Relaxed structures: Sn2GeS6

In a sheet of Sn2GeS6, every Ge atom was replaced by Si, Ti or Zr. Each began in the structure of Sn2GeS6, and the atoms and the in-plane lattice relaxed within its symmetry.

A sheet of Sn2GeS6, relaxed in PBEsol (VASP):
9
Lattice="6.1762 0 0 -3.0881 5.3487 0 0 0 15.9713" pbc="T T F"
S 1.951 0 6.538
S -0.976 1.69 6.538
S 2.112 3.659 6.538
Ge 0 0 7.986
Sn 3.088 1.783 7.986
Sn 0 3.566 7.986
S 4.225 0 9.433
S 0.976 1.69 9.433
S -2.112 3.659 9.433

A sheet of Sn2GeS6, relaxed in r2SCAN (VASP):
9
Lattice="6.2101 0 0 -3.105 5.3781 0 0 0 15.9713" pbc="T T F"
S 1.964 0 6.553
S -0.982 1.701 6.553
S 2.123 3.677 6.553
Ge 0 0 7.986
Sn 3.105 1.793 7.986
Sn 0 3.585 7.986
S 4.246 0 9.418
S 0.982 1.701 9.418
S -2.123 3.677 9.418

A sheet of Sn2SiS6, relaxed in PBE (GPAW):
9
Lattice="6.1839 0 0 -3.092 5.3555 0 0 0 15.8492" pbc="T T F"
S 1.884 0 6.503
S -0.942 1.632 6.503
S 2.15 3.723 6.503
Si 0 0 7.925
Sn 3.092 1.785 7.925
Sn 0 3.57 7.925
S 4.3 0 9.346
S 0.942 1.632 9.346
S -2.15 3.723 9.346

A sheet of Sn2SiS6, relaxed in PBEsol (VASP):
9
Lattice="6.1048 0 0 -3.0524 5.2869 0 0 0 15.8492" pbc="T T F"
S 1.856 0 6.507
S -0.928 1.607 6.507
S 2.125 3.68 6.507
Si 0 0 7.925
Sn 3.052 1.762 7.925
Sn 0 3.525 7.925
S 4.249 0 9.343
S 0.928 1.607 9.343
S -2.125 3.68 9.343

A sheet of Sn2SiS6, relaxed in r2SCAN (VASP):
9
Lattice="6.1425 0 0 -3.0713 5.3196 0 0 0 15.8492" pbc="T T F"
S 1.878 0 6.519
S -0.939 1.626 6.519
S 2.132 3.693 6.519
Si 0 0 7.925
Sn 3.071 1.773 7.925
Sn 0 3.546 7.925
S 4.264 0 9.33
S 0.939 1.626 9.33
S -2.132 3.693 9.33

A sheet of Sn2TiS6, relaxed in PBE (GPAW):
9
Lattice="6.2985 0 0 -3.1492 5.4546 0 0 0 15.9271" pbc="T T F"
S 2.021 0 6.52
S -1.011 1.75 6.52
S 2.139 3.704 6.52
Ti 0 0 7.964
Sn 3.149 1.818 7.964
Sn 0 3.636 7.964
S 4.277 0 9.407
S 1.011 1.75 9.407
S -2.139 3.704 9.407

A sheet of Sn2ZrS6, relaxed in PBEsol (VASP):
9
Lattice="6.336 0 0 -3.168 5.4871 0 0 0 15.9708" pbc="T T F"
S 2.127 0 6.517
S -1.063 1.842 6.517
S 2.105 3.646 6.517
Zr 0 0 7.985
Sn 3.168 1.829 7.985
Sn 0 3.658 7.985
S 4.209 0 9.454
S 1.063 1.842 9.454
S -2.105 3.646 9.454

A sheet of Sn2ZrS6, relaxed in r2SCAN (VASP):
9
Lattice="6.3875 0 0 -3.1938 5.5318 0 0 0 15.9708" pbc="T T F"
S 2.155 0 6.53
S -1.077 1.866 6.53
S 2.116 3.666 6.53
Zr 0 0 7.985
Sn 3.194 1.844 7.985
Sn 0 3.688 7.985
S 4.233 0 9.441
S 1.077 1.866 9.441
S -2.116 3.666 9.441

A sheet of Sn2ZrS6, held on the lattice of Sn2GeS6, relaxed in PBE (GPAW):
9
Lattice="6.2581 0 0 -3.1291 5.4197 0 0 0 15.9713" pbc="T T F"
S 2.096 0 6.476
S -1.048 1.816 6.476
S 2.081 3.604 6.476
Zr 0 0 7.986
Sn 3.129 1.807 7.986
Sn 0 3.613 7.986
S 4.162 0 9.496
S 1.048 1.816 9.496
S -2.081 3.604 9.496

A sheet of Sn2ZrS6, held on the lattice of Sn2GeS6, relaxed in PBEsol (VASP):
9
Lattice="6.1765 0 0 -3.0882 5.349 0 0 0 15.9713" pbc="T T F"
S 2.07 0 6.474
S -1.035 1.792 6.474
S 2.053 3.557 6.474
Zr 0 0 7.986
Sn 3.088 1.783 7.986
Sn 0 3.566 7.986
S 4.107 0 9.497
S 1.035 1.792 9.497
S -2.053 3.557 9.497

A sheet of Sn2ZrS6, held on the lattice of Sn2GeS6, relaxed in r2SCAN (VASP):
9
Lattice="6.2104 0 0 -3.1052 5.3784 0 0 0 15.9713" pbc="T T F"
S 2.092 0 6.485
S -1.046 1.812 6.485
S 2.059 3.567 6.485
Zr 0 0 7.986
Sn 3.105 1.793 7.986
Sn 0 3.586 7.986
S 4.118 0 9.486
S 1.046 1.812 9.486
S -2.059 3.567 9.486
